Relaxed structures: Li2CdZnP2

Films of Li2CdZnP2 with (11-20) faces were cut to different thicknesses. Each has the bulk's composition, and bare surfaces. Indices refer to the conventional cell of the ordered crystal (R3m). On the cubic axes of the simpler crystal in which Zn and Cd aren't told apart, (11-20) is of the type {110}. The in-plane lattice was held at the bulk's, and all atoms relaxed.

Li2CdZnP2 (R3m), relaxed in PBE (VASP):
{"group": "R3m", "cell": {"a": 4.202, "c": 20.646}, "sites": [["Cd", "3a", 0, 0, 0.6247], ["Li", "3a", 0, 0, 0.3758], ["Li", "3a", 0, 0, 0.873], ["P", "3a", 0, 0, 0.0054], ["P", "3a", 0, 0, 0.4964], ["Zn", "3a", 0, 0, 0.1247]]}

The (11-20) surface of Li2CdZnP2 (R3m), 4.2 Å film, relaxed in PBE (VASP):
12
Lattice="7.2969 0 0 -2.4196 6.8639 0 0 0 15.1009" pbc="T T F"
Li 5.967 0.899 6.336
Li 1.182 4.379 6.321
P 5.93 3.433 6.352
P 3.636 0.099 6.616
Cd -1.091 5.903 6.931
Zn 3.866 2.447 6.996
Zn 2.657 5.878 8.105
Cd 0.118 2.471 8.17
P 2.427 3.531 8.485
P 7.139 0.001 8.749
Li 2.392 0.947 8.78
Li 4.758 4.331 8.765

The (11-20) surface of Li2CdZnP2 (R3m), 6.3 Å film, relaxed in PBE (VASP):
18
Lattice="7.2969 0 0 -2.4196 6.8639 0 0 0 17.2018" pbc="T T F"
Li 6.041 0.877 6.349
P 5.981 3.389 6.309
Li 1.245 4.323 6.44
P 3.705 0.052 6.499
Cd -1.038 5.878 6.758
Zn 3.92 2.393 6.962
P 7.103 0.036 8.601
Li 2.35 0.92 8.601
Cd -0.168 2.691 8.601
P 2.428 3.503 8.601
Li 4.75 4.373 8.601
Zn 2.299 6.131 8.601
Zn 3.92 2.393 10.239
Cd -1.038 5.878 10.444
P 3.705 0.052 10.703
Li 1.245 4.323 10.762
Li 6.041 0.877 10.853
P 5.981 3.389 10.893

The (11-20) surface of Li2CdZnP2 (R3m), 8.4 Å film, relaxed in PBE (VASP):
24
Lattice="7.2969 0 0 -2.4196 6.8639 0 0 0 19.3028" pbc="T T F"
P 5.982 3.378 6.31
Li 6.04 0.862 6.357
Li 1.275 4.335 6.432
P 3.711 0.05 6.585
Cd -1.026 5.86 6.774
Zn 3.925 2.399 6.997
Cd -0.085 2.644 8.503
P 7.14 0.012 8.561
P 2.453 3.49 8.566
Li 4.792 4.348 8.632
Zn 2.381 6.054 8.579
Li 2.393 0.889 8.669
Li 1.183 4.321 10.633
P 3.662 0.058 10.737
Li 6.002 0.916 10.671
Zn 3.591 2.622 10.724
P 5.93 3.444 10.742
Cd -1.295 6.075 10.8
Zn 2.715 5.831 12.306
Cd 0.184 2.428 12.529
P 2.502 3.482 12.718
Li 2.484 0.903 12.871
Li 4.83 4.294 12.946
P 4.773 6.809 12.993
